Relaxed structures: TaNb3S4Se4

Biaxial strain was applied to TaNb3S4Se4 in the (0001) plane. Positive strain is tensile. Indices refer to the conventional cell of the ordered crystal (P3m1). The atoms and the rest of the lattice relaxed, so that the only stress is the imposed one.

TaNb3S4Se4 (P3m1), +1.2% biaxial strain in the (0001) plane, relaxed in PBE+D3(BJ) (VASP):
{"group": "P3m1", "cell": {"a": 3.404, "c": 24.293}, "sites": [["Nb", "1b", "1/3", "2/3", 0.6272], ["Nb", "1c", "2/3", "1/3", 0.3777], ["Nb", "1c", "2/3", "1/3", 0.8795], ["S", "1b", "1/3", "2/3", 0.9407], ["S", "1c", "2/3", "1/3", 0.0543], ["S", "1c", "2/3", "1/3", 0.5643], ["S", "1c", "2/3", "1/3", 0.6901], ["Se", "1b", "1/3", "2/3", 0.3081], ["Se", "1b", "1/3", "2/3", 0.4471], ["Se", "1b", "1/3", "2/3", 0.8087], ["Se", "1c", "2/3", "1/3", 0.1865], ["Ta", "1b", "1/3", "2/3", 0.1157]]}

TaNb3S4Se4 (P3m1), +2.4% biaxial strain in the (0001) plane, relaxed in PBE+D3(BJ) (VASP):
{"group": "P3m1", "cell": {"a": 3.445, "c": 24.13}, "sites": [["Nb", "1b", "1/3", "2/3", 0.6273], ["Nb", "1c", "2/3", "1/3", 0.3777], ["Nb", "1c", "2/3", "1/3", 0.8801], ["S", "1b", "1/3", "2/3", 0.9409], ["S", "1c", "2/3", "1/3", 0.0541], ["S", "1c", "2/3", "1/3", 0.5646], ["S", "1c", "2/3", "1/3", 0.69], ["Se", "1b", "1/3", "2/3", 0.3081], ["Se", "1b", "1/3", "2/3", 0.4469], ["Se", "1b", "1/3", "2/3", 0.8092], ["Se", "1c", "2/3", "1/3", 0.186], ["Ta", "1b", "1/3", "2/3", 0.1151]]}

TaNb3S4Se4 (P3m1), +3.6% biaxial strain in the (0001) plane, relaxed in PBE+D3(BJ) (VASP):
{"group": "P3m1", "cell": {"a": 3.485, "c": 23.973}, "sites": [["Nb", "1b", "1/3", "2/3", 0.6273], ["Nb", "1c", "2/3", "1/3", 0.3778], ["Nb", "1c", "2/3", "1/3", 0.8805], ["S", "1b", "1/3", "2/3", 0.9409], ["S", "1c", "2/3", "1/3", 0.0539], ["S", "1c", "2/3", "1/3", 0.5648], ["S", "1c", "2/3", "1/3", 0.6899], ["Se", "1b", "1/3", "2/3", 0.3084], ["Se", "1b", "1/3", "2/3", 0.4469], ["Se", "1b", "1/3", "2/3", 0.8095], ["Se", "1c", "2/3", "1/3", 0.1855], ["Ta", "1b", "1/3", "2/3", 0.1146]]}

TaNb3S4Se4 (P3m1), +3.6% biaxial strain in the (0001) plane, other dimensions held, relaxed in PBE+D3(BJ) (VASP):
{"group": "P3m1", "cell": {"a": 3.485, "c": 24.441}, "sites": [["Nb", "1b", "1/3", "2/3", 0.6272], ["Nb", "1c", "2/3", "1/3", 0.3779], ["Nb", "1c", "2/3", "1/3", 0.88], ["S", "1b", "1/3", "2/3", 0.9396], ["S", "1c", "2/3", "1/3", 0.0553], ["S", "1c", "2/3", "1/3", 0.5656], ["S", "1c", "2/3", "1/3", 0.6887], ["Se", "1b", "1/3", "2/3", 0.3096], ["Se", "1b", "1/3", "2/3", 0.4458], ["Se", "1b", "1/3", "2/3", 0.8103], ["Se", "1c", "2/3", "1/3", 0.1848], ["Ta", "1b", "1/3", "2/3", 0.1152]]}
